Relaxed structures: HfTiO4

A uniaxial stress strained HfTiO4 along [010]. Positive strain is tensile. Indices refer to the conventional cell of the ordered crystal (Pmn21). The atoms and the rest of the lattice relaxed, so that the only stress is the imposed one.

HfTiO4 (Pmn21), -3% uniaxial strain along [010], relaxed in PBEsol (VASP):
{"group": "Pmn2_1", "cell": {"a": 3.84, "b": 6.021, "c": 9.44}, "sites": [["Hf", "2a", 0, 0.7429, 0.6352], ["O", "2a", 0, 0.2177, 0.0764], ["O", "2a", 0, 0.4645, 0.7353], ["O", "2a", 0, 0.7269, 0.414], ["O", "2a", 0, 0.9848, 0.7748], ["Ti", "2a", 0, 0.2425, 0.8644]]}

HfTiO4 (Pmn21), -1.5% uniaxial strain along [010], relaxed in PBEsol (VASP):
{"group": "Pmn2_1", "cell": {"a": 3.877, "b": 6.115, "c": 9.352}, "sites": [["Hf", "2a", 0, 0.7469, 0.6359], ["O", "2a", 0, 0.0035, 0.7586], ["O", "2a", 0, 0.2493, 0.0771], ["O", "2a", 0, 0.4834, 0.7515], ["O", "2a", 0, 0.7499, 0.4129], ["Ti", "2a", 0, 0.2469, 0.864]]}

HfTiO4 (Pmn21), +1.5% uniaxial strain along [010], relaxed in PBEsol (VASP):
{"group": "Pmn2_1", "cell": {"a": 3.888, "b": 6.301, "c": 9.091}, "sites": [["Hf", "2a", 0, 0.7485, 0.6389], ["O", "2a", 0, 0.0083, 0.7555], ["O", "2a", 0, 0.2511, 0.0796], ["O", "2a", 0, 0.4865, 0.7533], ["O", "2a", 0, 0.7511, 0.4111], ["Ti", "2a", 0, 0.2485, 0.8615]]}

HfTiO4 (Pmn21), +3% uniaxial strain along [010], relaxed in PBEsol (VASP):
{"group": "Pmn2_1", "cell": {"a": 3.893, "b": 6.394, "c": 8.956}, "sites": [["Hf", "2a", 0, 0.7491, 0.6405], ["O", "2a", 0, 0.0099, 0.7547], ["O", "2a", 0, 0.2509, 0.081], ["O", "2a", 0, 0.487, 0.7534], ["O", "2a", 0, 0.7508, 0.4101], ["Ti", "2a", 0, 0.2491, 0.8602]]}

HfTiO4 (Pmn21), +3% uniaxial strain along [010], other dimensions held, relaxed in PBEsol (VASP):
{"group": "Pmn2_1", "cell": {"a": 3.882, "b": 6.394, "c": 9.223}, "sites": [["Hf", "2a", 0, 0.7496, 0.6402], ["O", "2a", 0, 0.0108, 0.7543], ["O", "2a", 0, 0.2503, 0.0782], ["O", "2a", 0, 0.488, 0.7538], ["O", "2a", 0, 0.7503, 0.4136], ["Ti", "2a", 0, 0.2496, 0.8599]]}
